Relaxed structures: RuGa2

In RuGa2, one Ga atom in 32 was replaced by Zn, In or Pb. All runs used one cell of 48 atoms, in which the atoms and the lattice relaxed.

RuGa2 (Fddd), relaxed in HSE12s+SOC:
{"group": "Fddd", "origin": 2, "cell": {"a": 4.711, "b": 8.149, "c": 8.659}, "sites": [["Ga", "16f", 0.125, 0.2952, 0.125], ["Ru", "8b", 0.125, 0.125, 0.625]]}

Zn substituting for Ga in RuGa2 (Fddd), 1 in 32, relaxed in r2SCAN:
48
Lattice="4.7136 -8.1745 -0.004 -4.7136 -8.1745 0.004 -4.7063 0 -8.7057" pbc="T T T"
Ga -4.685 -14.974 -8.674
Ru -4.703 -12.262 -8.703
Ga -2.35 -10.873 -8.706
Ga -4.715 -9.558 -8.693
Ru -2.345 -8.176 -8.706
Ga -7.061 -5.489 -8.698
Ga -4.697 -1.384 -8.703
Zn -3.53 -15.686 -6.529
Ga -3.53 -12.953 -6.529
Ga -5.882 -11.597 -6.526
Ga -1.177 -11.597 -6.533
Ru -3.53 -10.219 -6.529
Ga -5.934 -8.794 -6.53
Ga -1.125 -8.794 -6.529
Ga -3.53 -7.53 -6.529
Ru -5.854 -6.116 -6.528
Ru -1.206 -6.116 -6.531
Ga -3.53 -4.747 -6.529
Ru -3.53 -2.069 -6.529
Ga -2.374 -14.974 -4.384
Ru -2.356 -12.262 -4.356
Ga -4.71 -10.873 -4.352
Ga 0.003 -10.875 -4.354
Ga -2.345 -9.558 -4.365
Ru -4.714 -8.176 -4.353
Ga -2.36 -6.787 -4.35
Ga 0.001 -5.489 -4.361
Ga -2.362 -1.384 -4.356
Ru -0.01 -8.179 -4.319
Ga -4.715 -5.474 -4.348
Ru -2.35 -4.086 -4.348
Ga -1.177 -15.68 -2.176
Ga -1.177 -12.918 -2.176
Ga -3.532 -11.609 -2.177
Ga 1.178 -11.609 -2.176
Ru -1.177 -10.228 -2.176
Ga -3.537 -8.837 -2.184
Ga 1.184 -8.837 -2.169
Ga -1.177 -7.518 -2.176
Ru -3.541 -6.13 -2.173
Ru 1.188 -6.13 -2.18
Ga -1.177 -4.741 -2.176
Ru -1.177 -2.04 -2.176
Ga -2.356 -10.875 0.002
Ru -2.343 -8.179 -0.034
Ga 0.007 -6.787 -0.003
Ga 2.362 -5.474 -0.005
Ru -0.003 -4.086 -0.005

Zn substituting for Ga in RuGa2 (Fddd), 1 in 32, relaxed in PBEsol:
48
Lattice="4.7048 -8.1257 -0.004 -4.7048 -8.1257 0.004 -4.6976 0 -8.6887" pbc="T T T"
Ga -4.676 -14.886 -8.656
Ru -4.695 -12.19 -8.686
Ga -2.346 -10.809 -8.689
Ga -4.706 -9.501 -8.676
Ru -2.341 -8.126 -8.689
Ga -7.047 -5.453 -8.681
Ga -4.688 -1.376 -8.687
Zn -3.523 -15.591 -6.517
Ga -3.523 -12.878 -6.517
Ga -5.871 -11.527 -6.513
Ga -1.175 -11.527 -6.52
Ru -3.523 -10.158 -6.517
Ga -5.924 -8.744 -6.517
Ga -1.122 -8.744 -6.516
Ga -3.523 -7.486 -6.517
Ru -5.844 -6.08 -6.515
Ru -1.202 -6.08 -6.518
Ga -3.523 -4.719 -6.517
Ru -3.523 -2.055 -6.517
Ga -2.371 -14.886 -4.377
Ga -2.341 -9.501 -4.357
Ga 0 -5.453 -4.352
Ru -2.352 -12.19 -4.347
Ga -4.701 -10.809 -4.344
Ga 0.003 -10.811 -4.346
Ru -4.706 -8.126 -4.344
Ru -0.009 -8.129 -4.312
Ga -2.356 -6.747 -4.342
Ga -4.707 -5.44 -4.34
Ru -2.347 -4.063 -4.339
Ga -2.358 -1.376 -4.346
Ga -1.174 -15.586 -2.172
Ga -1.174 -12.841 -2.172
Ga -3.525 -11.538 -2.173
Ga 1.176 -11.538 -2.172
Ru -1.174 -10.165 -2.172
Ga -3.53 -8.785 -2.18
Ga 1.181 -8.785 -2.164
Ga -1.174 -7.472 -2.172
Ru -3.534 -6.094 -2.168
Ru 1.185 -6.094 -2.176
Ga -1.174 -4.713 -2.172
Ru -1.174 -2.027 -2.172
Ga -2.352 -10.811 0.002
Ru -2.34 -8.129 -0.032
Ga 0.007 -6.747 -0.002
Ga 2.358 -5.44 -0.005
Ru -0.002 -4.063 -0.005

Zn substituting for Ga in RuGa2 (Fddd), 1 in 32, relaxed in HSE06:
48
Lattice="4.7153 -8.155 -0.0045 -4.7153 -8.155 0.0045 -4.7071 0 -8.6984" pbc="T T T"
Ga -4.689 -14.928 -8.671
Ru -4.704 -12.233 -8.695
Ga -2.349 -10.84 -8.699
Ga -4.715 -9.542 -8.687
Ru -2.344 -8.155 -8.698
Ga -7.062 -5.482 -8.691
Ga -4.699 -1.387 -8.695
Zn -3.53 -15.654 -6.524
Ga -3.53 -12.909 -6.524
Ga -5.886 -11.576 -6.52
Ga -1.175 -11.576 -6.527
Ru -3.53 -10.195 -6.524
Ga -5.933 -8.769 -6.526
Ga -1.128 -8.769 -6.522
Ga -3.53 -7.518 -6.524
Ru -5.853 -6.101 -6.522
Ru -1.208 -6.101 -6.525
Ga -3.53 -4.73 -6.524
Ru -3.53 -2.065 -6.524
Ga -2.371 -14.928 -4.377
Ru -2.357 -12.233 -4.352
Ga 0.004 -10.841 -4.35
Ga -2.345 -9.542 -4.36
Ga 0.001 -5.482 -4.357
Ga -2.362 -1.387 -4.353
Ga -4.712 -10.84 -4.349
Ru -4.716 -8.155 -4.349
Ru -0.012 -8.159 -4.314
Ga -2.36 -6.764 -4.346
Ga -4.715 -5.467 -4.345
Ru -2.349 -4.077 -4.343
Ga -1.177 -15.651 -2.175
Ga -1.177 -12.882 -2.175
Ga -3.532 -11.587 -2.175
Ga 1.178 -11.587 -2.174
Ru -1.177 -10.205 -2.175
Ga -3.539 -8.81 -2.182
Ga 1.185 -8.81 -2.167
Ga -1.177 -7.509 -2.175
Ru -3.543 -6.116 -2.171
Ru 1.19 -6.116 -2.178
Ga -1.177 -4.724 -2.175
Ru -1.177 -2.034 -2.175
Ga -2.358 -10.841 0.001
Ru -2.342 -8.159 -0.035
Ga 0.006 -6.764 -0.003
Ga 2.362 -5.467 -0.005
Ru -0.004 -4.077 -0.006

In substituting for Ga in RuGa2 (Fddd), 1 in 32, relaxed in r2SCAN:
48
Lattice="4.7458 -8.2135 -0.0052 -4.7458 -8.2135 0.0052 -4.7363 0 -8.7011" pbc="T T T"
Ga -2.358 -10.931 -8.703
Ga -7.109 -5.511 -8.692
Ga -4.735 -1.391 -8.693
In -3.552 -15.743 -6.526
Ga -3.552 -12.905 -6.526
Ga -5.943 -11.669 -6.525
Ga -1.161 -11.669 -6.526
Ru -3.552 -10.261 -6.526
Ga -5.879 -8.904 -6.539
Ga -1.225 -8.904 -6.513
Ga -3.552 -7.533 -6.526
Ru -5.875 -6.142 -6.518
Ru -1.23 -6.142 -6.534
Ga -3.552 -4.772 -6.526
Ru -3.552 -2.103 -6.526
Ga 0.005 -5.511 -4.359
Ga -2.369 -1.391 -4.359
Ga -2.308 -14.987 -4.294
Ru -2.368 -12.315 -4.35
Ga -4.747 -10.931 -4.349
Ga 0.003 -10.925 -4.345
Ga -2.377 -9.611 -4.334
Ru -4.744 -8.215 -4.349
Ru -0.048 -8.24 -4.298
Ga -2.37 -6.828 -4.344
Ga -4.712 -5.48 -4.343
Ru -2.363 -4.109 -4.343
Ga -1.184 -15.801 -2.175
Ga -1.184 -12.982 -2.175
Ga -3.558 -11.662 -2.173
Ga 1.19 -11.662 -2.177
Ru -1.184 -10.286 -2.175
Ga -3.559 -8.882 -2.173
Ga 1.191 -8.882 -2.177
Ga -1.184 -7.544 -2.175
Ru -3.557 -6.158 -2.174
Ru 1.189 -6.158 -2.177
Ga -1.184 -4.769 -2.175
Ru -1.184 -2.053 -2.175
Ga -0.06 -14.987 -0.056
Ru -2.32 -8.24 -0.052
Ru 0 -12.315 -0.001
Ga -2.371 -10.925 -0.005
Ga 0.009 -9.611 -0.016
Ru 2.375 -8.215 -0.002
Ga 0.002 -6.828 -0.006
Ga 2.344 -5.48 -0.008
Ru -0.006 -4.109 -0.007

In substituting for Ga in RuGa2 (Fddd), 1 in 32, relaxed in PBEsol:
48
Lattice="4.7351 -8.1636 -0.0049 -4.7351 -8.1636 0.0049 -4.7261 0 -8.6869" pbc="T T T"
Ga -2.353 -10.865 -8.688
Ru -2.356 -8.165 -8.688
Ga -7.093 -5.476 -8.679
Ga -4.724 -1.382 -8.679
In -3.545 -15.646 -6.515
Ga -3.545 -12.83 -6.515
Ga -5.929 -11.596 -6.515
Ga -1.16 -11.596 -6.515
Ru -3.545 -10.198 -6.515
Ga -5.869 -8.848 -6.528
Ga -1.22 -8.848 -6.502
Ga -3.545 -7.489 -6.515
Ru -5.863 -6.105 -6.508
Ru -1.226 -6.105 -6.523
Ga -3.545 -4.744 -6.515
Ru -3.545 -2.091 -6.515
Ga 0.004 -5.476 -4.351
Ga -2.365 -1.382 -4.351
Ga -2.307 -14.9 -4.291
Ru -2.363 -12.24 -4.342
Ga -4.736 -10.865 -4.342
Ga 0.003 -10.86 -4.338
Ga -2.372 -9.552 -4.328
Ru -4.734 -8.165 -4.342
Ru -0.045 -8.19 -4.292
Ga -2.366 -6.787 -4.338
Ga -4.704 -5.448 -4.335
Ru -2.358 -4.084 -4.336
Ga -1.182 -15.701 -2.172
Ga -1.182 -12.903 -2.172
Ga -3.55 -11.59 -2.17
Ga 1.187 -11.59 -2.174
Ru -1.182 -10.222 -2.172
Ga -3.552 -8.827 -2.171
Ga 1.189 -8.827 -2.173
Ga -1.182 -7.497 -2.172
Ru -3.549 -6.121 -2.17
Ru 1.186 -6.121 -2.173
Ga -1.182 -4.741 -2.172
Ru -1.182 -2.041 -2.172
Ga -0.056 -14.9 -0.053
Ru -2.318 -8.19 -0.052
Ru 0 -12.24 -0.001
Ga -2.366 -10.86 -0.005
Ga 0.009 -9.552 -0.015
Ga 0.003 -6.787 -0.006
Ga 2.341 -5.448 -0.008
Ru -0.005 -4.084 -0.007

In substituting for Ga in RuGa2 (Fddd), 1 in 32, relaxed in HSE06:
48
Lattice="4.7436 -8.193 -0.005 -4.7436 -8.193 0.005 -4.7344 0 -8.6936" pbc="T T T"
Ga -2.357 -10.898 -8.695
Ga -7.106 -5.501 -8.686
Ga -4.735 -1.394 -8.685
In -3.551 -15.707 -6.52
Ga -3.551 -12.868 -6.52
Ga -5.941 -11.645 -6.52
Ga -1.16 -11.645 -6.521
Ru -3.551 -10.235 -6.52
Ga -5.877 -8.874 -6.532
Ga -1.225 -8.874 -6.508
Ga -3.551 -7.519 -6.52
Ru -5.873 -6.128 -6.513
Ru -1.228 -6.128 -6.528
Ga -3.551 -4.756 -6.52
Ru -3.551 -2.097 -6.52
Ga 0.005 -5.501 -4.355
Ga -2.367 -1.394 -4.355
Ga -2.309 -14.946 -4.293
Ru -2.368 -12.285 -4.347
Ga -4.744 -10.898 -4.345
Ga 0.003 -10.892 -4.342
Ga -2.376 -9.593 -4.331
Ru -4.742 -8.195 -4.344
Ru -0.048 -8.219 -4.297
Ga -2.368 -6.807 -4.34
Ga -4.709 -5.473 -4.34
Ru -2.361 -4.099 -4.339
Ga -1.184 -15.766 -2.173
Ga -1.184 -12.945 -2.173
Ga -3.556 -11.639 -2.171
Ga 1.189 -11.639 -2.176
Ru -1.184 -10.261 -2.173
Ga -3.557 -8.854 -2.171
Ga 1.19 -8.854 -2.176
Ga -1.184 -7.534 -2.173
Ru -3.557 -6.144 -2.172
Ru 1.19 -6.144 -2.175
Ga -1.184 -4.752 -2.173
Ru -1.184 -2.048 -2.173
Ga -0.058 -14.946 -0.054
Ru 0.001 -12.285 0
Ga -2.37 -10.892 -0.005
Ga 0.008 -9.593 -0.016
Ru -2.319 -8.219 -0.05
Ru 2.375 -8.195 -0.003
Ga 0.001 -6.807 -0.007
Ga 2.342 -5.473 -0.007
Ru -0.006 -4.099 -0.007

In substituting for Ga in RuGa2 (Fddd), 1 in 32, relaxed in HSE12s+SOC:
48
Lattice="4.7305 -8.1743 -0.005 -4.7305 -8.1743 0.005 -4.7214 0 -8.6779" pbc="T T T"
Ga -2.351 -10.873 -8.679
Ga -7.087 -5.489 -8.67
Ga -4.722 -1.391 -8.67
In -3.541 -15.671 -6.508
Ga -3.541 -12.838 -6.508
Ga -5.925 -11.619 -6.508
Ga -1.157 -11.619 -6.509
Ru -3.541 -10.211 -6.508
Ga -5.86 -8.853 -6.52
Ga -1.222 -8.853 -6.496
Ga -3.541 -7.501 -6.508
Ru -5.857 -6.114 -6.501
Ru -1.226 -6.114 -6.516
Ga -3.541 -4.745 -6.508
Ru -3.541 -2.092 -6.508
Ga -2.302 -14.911 -4.285
Ru -2.361 -12.256 -4.339
Ga -4.731 -10.873 -4.337
Ga 0.003 -10.866 -4.334
Ga -2.369 -9.571 -4.323
Ru -4.729 -8.176 -4.336
Ru -0.049 -8.2 -4.289
Ga -2.361 -6.791 -4.332
Ga -4.696 -5.461 -4.332
Ga 0.005 -5.489 -4.347
Ru -2.354 -4.09 -4.332
Ga -2.36 -1.391 -4.347
Ga -1.18 -15.73 -2.169
Ga -1.18 -12.916 -2.169
Ga -3.546 -11.613 -2.167
Ga 1.185 -11.613 -2.172
Ru -1.18 -10.237 -2.169
Ga -3.547 -8.833 -2.167
Ga 1.186 -8.833 -2.172
Ga -1.18 -7.517 -2.169
Ru -3.548 -6.13 -2.168
Ru 1.187 -6.13 -2.171
Ga -1.18 -4.74 -2.169
Ru -1.18 -2.043 -2.169
Ga -0.058 -14.911 -0.054
Ru -2.312 -8.2 -0.05
Ru 0.001 -12.256 0
Ga -2.364 -10.866 -0.005
Ga 0.008 -9.571 -0.016
Ru 2.368 -8.176 -0.003
Ga 0.001 -6.791 -0.007
Ga 2.335 -5.461 -0.007
Ru -0.007 -4.09 -0.007

Pb substituting for Ga in RuGa2 (Fddd), 1 in 32, relaxed in r2SCAN:
48
Lattice="4.7596 -8.2435 -0.0059 -4.7596 -8.2435 0.0059 -4.7487 0 -8.7083" pbc="T T T"
Ru -2.365 -8.242 -8.707
Ga -4.752 -1.415 -8.704
Pb -3.562 -15.794 -6.531
Ga -3.562 -12.9 -6.531
Ga -5.969 -11.725 -6.529
Ga -1.154 -11.725 -6.533
Ru -3.562 -10.296 -6.531
Ga -5.85 -8.98 -6.542
Ga -1.273 -8.98 -6.521
Ga -3.562 -7.551 -6.531
Ru -5.877 -6.161 -6.523
Ru -1.246 -6.161 -6.54
Ga -3.562 -4.791 -6.531
Ru -3.562 -2.129 -6.531
Ru -2.373 -12.357 -4.351
Ga -4.758 -10.968 -4.351
Ru -4.758 -8.242 -4.356
Ga -0.002 -5.509 -4.355
Ga -2.371 -1.415 -4.359
Ga -2.261 -14.998 -4.259
Ga -0.002 -10.963 -4.347
Ga -2.393 -9.65 -4.326
Ru -0.068 -8.283 -4.308
Ga -2.376 -6.858 -4.345
Ga -4.702 -5.488 -4.341
Ru -2.369 -4.131 -4.345
Ga -1.187 -15.897 -2.177
Ga -1.187 -13.026 -2.177
Ga -3.569 -11.703 -2.173
Ga 1.195 -11.703 -2.182
Ru -1.187 -10.321 -2.177
Ga -3.566 -8.909 -2.166
Ga 1.191 -8.909 -2.188
Ga -1.187 -7.567 -2.177
Ru -3.558 -6.185 -2.172
Ru 1.184 -6.185 -2.182
Ga -1.187 -4.789 -2.177
Ru -1.187 -2.065 -2.177
Ga -0.113 -14.998 -0.096
Ru -0.001 -12.357 -0.003
Ga -2.372 -10.963 -0.007
Ga 2.384 -10.968 -0.003
Ga 0.019 -9.65 -0.029
Ru -2.306 -8.283 -0.046
Ga 0.001 -6.858 -0.009
Ga -2.373 -5.509 0.001
Ga 2.328 -5.488 -0.013
Ru -0.005 -4.131 -0.009

Pb substituting for Ga in RuGa2 (Fddd), 1 in 32, relaxed in PBEsol:
48
Lattice="4.7477 -8.1906 -0.0055 -4.7477 -8.1906 0.0055 -4.7377 0 -8.6968" pbc="T T T"
Ru -2.359 -8.188 -8.695
Ga -4.741 -1.402 -8.692
Pb -3.553 -15.694 -6.523
Ga -3.553 -12.822 -6.523
Ga -5.953 -11.647 -6.522
Ga -1.153 -11.647 -6.524
Ru -3.553 -10.228 -6.523
Ga -5.84 -8.918 -6.535
Ga -1.267 -8.918 -6.511
Ga -3.553 -7.505 -6.523
Ru -5.866 -6.123 -6.515
Ru -1.241 -6.123 -6.531
Ga -3.553 -4.761 -6.523
Ru -3.553 -2.114 -6.523
Ga -2.366 -1.402 -4.353
Ga -2.263 -14.91 -4.256
Ru -2.367 -12.278 -4.345
Ga -4.748 -10.898 -4.346
Ga -0.001 -10.895 -4.341
Ga -2.388 -9.588 -4.321
Ru -4.747 -8.188 -4.35
Ru -0.064 -8.228 -4.3
Ga -2.371 -6.814 -4.34
Ga -4.695 -5.454 -4.336
Ga -0.001 -5.476 -4.349
Ru -2.364 -4.104 -4.341
Ga -1.184 -15.788 -2.174
Ga -1.184 -12.943 -2.174
Ga -3.561 -11.628 -2.17
Ga 1.192 -11.628 -2.178
Ru -1.184 -10.254 -2.174
Ga -3.558 -8.852 -2.165
Ga 1.19 -8.852 -2.183
Ga -1.184 -7.516 -2.174
Ru -3.55 -6.145 -2.171
Ru 1.181 -6.145 -2.178
Ga -1.184 -4.757 -2.174
Ru -1.184 -2.052 -2.174
Ga -0.105 -14.91 -0.093
Ru -0.001 -12.278 -0.003
Ga -2.367 -10.895 -0.007
Ga 2.379 -10.898 -0.003
Ga 0.019 -9.588 -0.028
Ru -2.305 -8.228 -0.048
Ga 0.002 -6.814 -0.008
Ga -2.368 -5.476 0.001
Ga 2.326 -5.454 -0.013
Ru -0.005 -4.104 -0.008

Pb substituting for Ga in RuGa2 (Fddd), 1 in 32, relaxed in HSE06:
48
Lattice="4.7625 -8.2192 -0.007 -4.7625 -8.2192 0.007 -4.7497 0 -8.6919" pbc="T T T"
Ru -2.367 -8.216 -8.69
Ga -4.755 -1.418 -8.686
Pb -3.562 -15.758 -6.519
Ga -3.562 -12.86 -6.519
Ga -5.973 -11.699 -6.516
Ga -1.152 -11.699 -6.521
Ru -3.562 -10.262 -6.519
Ga -5.854 -8.942 -6.528
Ga -1.27 -8.942 -6.51
Ga -3.562 -7.534 -6.519
Ru -5.881 -6.148 -6.514
Ru -1.244 -6.148 -6.524
Ga -3.562 -4.773 -6.519
Ru -3.562 -2.127 -6.519
Ga -2.37 -1.418 -4.352
Ga -2.268 -14.951 -4.257
Ru -2.377 -12.316 -4.344
Ga -4.759 -10.929 -4.342
Ga -0.003 -10.921 -4.34
Ga -2.393 -9.626 -4.318
Ru -0.07 -8.253 -4.303
Ru -4.757 -8.216 -4.348
Ga -2.375 -6.831 -4.336
Ga -4.706 -5.48 -4.334
Ga 0.002 -5.501 -4.347
Ru -2.369 -4.121 -4.336
Ga -1.187 -15.855 -2.173
Ga -1.187 -12.978 -2.173
Ga -3.57 -11.675 -2.167
Ga 1.195 -11.675 -2.179
Ru -1.187 -10.286 -2.173
Ga -3.567 -8.874 -2.16
Ga 1.192 -8.874 -2.186
Ga -1.187 -7.554 -2.173
Ru -3.561 -6.169 -2.17
Ru 1.186 -6.169 -2.176
Ga -1.187 -4.768 -2.173
Ru -1.187 -2.063 -2.173
Ga -0.107 -14.951 -0.089
Ru 0.002 -12.316 -0.002
Ga -2.372 -10.921 -0.006
Ga 2.384 -10.929 -0.004
Ga 0.018 -9.626 -0.028
Ru -2.305 -8.253 -0.043
Ga 0 -6.831 -0.01
Ga -2.377 -5.501 0.001
Ga 2.331 -5.48 -0.012
Ru -0.006 -4.121 -0.01
